Relaxed structures: Sc2CoNiZn2

The Ni and Co atoms of Sc2CoNiZn2 were arranged in different patterns on the sites that they share. All patterns used one cell of 12 atoms with 4 of these sites, and the atoms and the lattice relaxed.

Sc2CoNiZn2 (Pmma), relaxed in r2SCAN (VASP):
{"group": "Pmma", "cell": {"a": 5.134, "b": 5.01, "c": 6.883}, "sites": [["Co", "2d", 0, 0.5, 0.5], ["Ni", "2a", 0, 0, 0], ["Sc", "2e", 0.25, 0, 0.6274], ["Sc", "2f", 0.25, 0.5, 0.8594], ["Zn", "4k", 0.25, 0.2507, 0.2493]]}

Sc2CoNiZn2 (Pmma), relaxed in PBEsol (VASP):
{"group": "Pmma", "cell": {"a": 5.088, "b": 4.987, "c": 6.83}, "sites": [["Co", "2d", 0, 0.5, 0.5], ["Ni", "2a", 0, 0, 0], ["Sc", "2e", 0.25, 0, 0.6275], ["Sc", "2f", 0.25, 0.5, 0.8589], ["Zn", "4k", 0.25, 0.2507, 0.2493]]}

Sc2CoNiZn2 (C2/m), relaxed in r2SCAN (VASP):
{"group": "C2/m", "cell": {"a": 8.589, "b": 4.995, "c": 5.138, "beta": 126.58}, "sites": [["Co", "2b", 0, 0.5, 0], ["Ni", "2d", 0, 0.5, 0.5], ["Sc", "4i", 0.1334, 0, 0.8856], ["Zn", "4f", 0.25, 0.25, 0.5]]}

Sc2CoNiZn2 (C2/m), relaxed in PBEsol (VASP):
{"group": "C2/m", "cell": {"a": 8.516, "b": 4.971, "c": 5.093, "beta": 126.52}, "sites": [["Co", "2b", 0, 0.5, 0], ["Ni", "2d", 0, 0.5, 0.5], ["Sc", "4i", 0.1337, 0, 0.8856], ["Zn", "4f", 0.25, 0.25, 0.5]]}

Sc2CoNiZn2 (Pmna), relaxed in PBEsol (VASP):
{"group": "Pmna", "cell": {"a": 4.981, "b": 5.098, "c": 6.824}, "sites": [["Co", "2d", 0, 0.5, 0], ["Ni", "2a", 0, 0, 0], ["Sc", "4h", 0, 0.2565, 0.3658], ["Zn", "4g", 0.25, 0.2482, 0.75]]}
